Relaxed structures: NaTlSb2Se4

A uniaxial stress strained NaTlSb2Se4 along [001]. Positive strain is tensile. Indices refer to the conventional cell of the ordered crystal (C2/m). On the hexagonal axes of the simpler crystal in which Na and Tl aren't told apart, [001] is of the type <10-10>. The atoms and the rest of the lattice relaxed, so that the only stress is the imposed one.

NaTlSb2Se4 (C2/m), -1% uniaxial strain along [001], relaxed in PBEsol (VASP):
{"group": "C2/m", "cell": {"a": 14.529, "b": 4.137, "c": 7.136, "beta": 99.4}, "sites": [["Na", "2b", 0, 0.5, 0], ["Sb", "4i", 0.2488, 0, 0.2443], ["Se", "4i", 0.1359, 0, 0.8916], ["Se", "4i", 0.1383, 0.5, 0.3654], ["Tl", "2c", 0, 0, 0.5]]}

NaTlSb2Se4 (C2/m), +1% uniaxial strain along [001], relaxed in PBEsol (VASP):
{"group": "C2/m", "cell": {"a": 14.438, "b": 4.119, "c": 7.281, "beta": 100.34}, "sites": [["Na", "2b", 0, 0.5, 0], ["Sb", "4i", 0.2479, 0, 0.2426], ["Se", "4i", 0.1359, 0, 0.8926], ["Se", "4i", 0.138, 0.5, 0.3639], ["Tl", "2c", 0, 0, 0.5]]}

NaTlSb2Se4 (C2/m), +2% uniaxial strain along [001], relaxed in PBEsol (VASP):
{"group": "C2/m", "cell": {"a": 14.387, "b": 4.111, "c": 7.353, "beta": 100.75}, "sites": [["Na", "2b", 0, 0.5, 0], ["Sb", "4i", 0.2473, 0, 0.2416], ["Se", "4i", 0.1359, 0, 0.8932], ["Se", "4i", 0.1378, 0.5, 0.3629], ["Tl", "2c", 0, 0, 0.5]]}

NaTlSb2Se4 (C2/m), +2% uniaxial strain along [001], other dimensions held, relaxed in PBEsol (VASP):
{"group": "C2/m", "cell": {"a": 14.493, "b": 4.128, "c": 7.353, "beta": 100.07}, "sites": [["Na", "2b", 0, 0.5, 0], ["Sb", "4i", 0.2469, 0, 0.2413], ["Se", "4i", 0.1368, 0, 0.8947], ["Se", "4i", 0.1384, 0.5, 0.3643], ["Tl", "2c", 0, 0, 0.5]]}
